Crystal record: In3Au6Bi2Sb (Cm)

In3Au6Bi2Sb was modelled from InAu2Sb (R3m) by replacing 66.7% of the Sb by Bi in an ordered pattern.

Method
The geometry is from r2SCAN (VASP, 450 eV cutoff) under symmetry constraints. Values from PBEsol (VASP) and the machine-learned potential SevenNet-l3i5 follow a separate relaxation.

Computing times, on virtual CPUs of a shared Intel Xeon server
Method | k-points | One run
r2SCAN (VASP) | 6×6×6 | 3.8 min on 12 CPUs
PBEsol (VASP) | 6×6×6 | 2.6 min on 6 CPUs
SevenNet-l3i5 | n/a | under 1 s on 1 CPU
One run is the wall time to compute the 12-atom cell from scratch, at fixed geometry with those k-points, plus any analysis of its bands, orbitals and charges, which differs between methods.

In a related crystal, the density of states within 0.4 eV of E_F still moved on a denser k-mesh. The density of states is a broadened average over interpolated bands, and can be 20% or more from the value at the Fermi level itself. The k-mesh alone can make changes of about 3% in the density of states, so its trend here is hardly resolved.

Structure
The crystal is monoclinic (Cm). Its primitive cell in POSCAR format:
In3Au6Bi2Sb
1.0
2.0878 -1.2054 -6.5382
0.0218 -7.1289 -0.011
-6.2065 3.5833 0.0221
In Bi Sb Au
3 2 1 6
Direct
0.2178 0 0.3965
0.2453 0.3452 0.0912
0.2453 0.6548 0.7459
0.7553 0.3297 0.2501
0.7553 0.6703 0.9204
0.7468 0 0.5828
0.0141 0 0.9843
0.0097 0.3266 0.6766
0.0097 0.6734 0.35
0.476 0.3135 0.8114
0.476 0.6865 0.4979
0.4725 0 0.1676

Properties
Method | Formation energy (eV/atom) | Volume per atom (Å³) | Bulk modulus (GPa) | Density of states within 0.4 eV of E_F (states/eV per atom)
r2SCAN | −0.098 | 24.04 | n/a | 0.35
PBEsol | −0.076 | 23.39 | n/a | 0.37
SevenNet-l3i5 | −0.114 | 24.67 | 67 | n/a

It has no band gap in r2SCAN.

Stability
At 0 K, SevenNet-l3i5 finds no imaginary vibration in a supercell of 24 atoms.